Relaxed structures: GeSi2

In GeSi2, every Ge atom was replaced by C or Sn. Each began in the structure of GeSi2, and the atoms and the lattice relaxed within its symmetry.

CSi2 (C2/m), relaxed in r2SCAN:
{"group": "C2/m", "cell": {"a": 14.945, "b": 2.573, "c": 7.315, "beta": 94.22}, "sites": [["C", "4i", 0.0466, 0.5, 0.0524], ["C", "4i", 0.0975, 0, 0.0161], ["Si", "4i", 0.0214, 0.5, 0.3301], ["Si", "4i", 0.1242, 0, 0.7571], ["Si", "4i", 0.1758, 0, 0.4478], ["Si", "4i", 0.2179, 0, 0.1315]]}

CSi2 (C2/m), relaxed in PBEsol:
{"group": "C2/m", "cell": {"a": 14.886, "b": 2.567, "c": 7.292, "beta": 94.42}, "sites": [["C", "4i", 0.0468, 0.5, 0.051], ["C", "4i", 0.0974, 0, 0.0171], ["Si", "4i", 0.0223, 0.5, 0.3317], ["Si", "4i", 0.1246, 0, 0.7572], ["Si", "4i", 0.1753, 0, 0.4484], ["Si", "4i", 0.2186, 0, 0.1331]]}

SnSi2 (C2/m), relaxed in r2SCAN:
{"group": "C2/m", "cell": {"a": 17.805, "b": 4.026, "c": 8.317, "beta": 103.05}, "sites": [["Si", "4i", 0.0473, 0.5, 0.4201], ["Si", "4i", 0.1237, 0, 0.4507], ["Si", "4i", 0.2062, 0, 0.2616], ["Si", "4i", 0.2182, 0, 0.7027], ["Sn", "4i", 0.0377, 0.5, 0.8739], ["Sn", "4i", 0.1458, 0, 0.9421]]}

SnSi2 (C2/m), held on the lattice of GeSi2, relaxed in r2SCAN:
{"group": "C2/m", "cell": {"a": 16.969, "b": 3.902, "c": 7.805, "beta": 103.3}, "sites": [["Si", "4i", 0.0497, 0.5, 0.4262], ["Si", "4i", 0.1214, 0, 0.4527], ["Si", "4i", 0.2042, 0, 0.2623], ["Si", "4i", 0.2224, 0, 0.7004], ["Sn", "4i", 0.0377, 0.5, 0.8711], ["Sn", "4i", 0.1474, 0, 0.9386]]}

SnSi2 (C2/m), held on the lattice of GeSi2, relaxed in PBEsol:
{"group": "C2/m", "cell": {"a": 16.934, "b": 3.898, "c": 7.795, "beta": 103.28}, "sites": [["Si", "4i", 0.0489, 0.5, 0.4243], ["Si", "4i", 0.1196, 0, 0.4489], ["Si", "4i", 0.2038, 0, 0.262], ["Si", "4i", 0.2231, 0, 0.6924], ["Sn", "4i", 0.0396, 0.5, 0.8733], ["Sn", "4i", 0.1505, 0, 0.936]]}
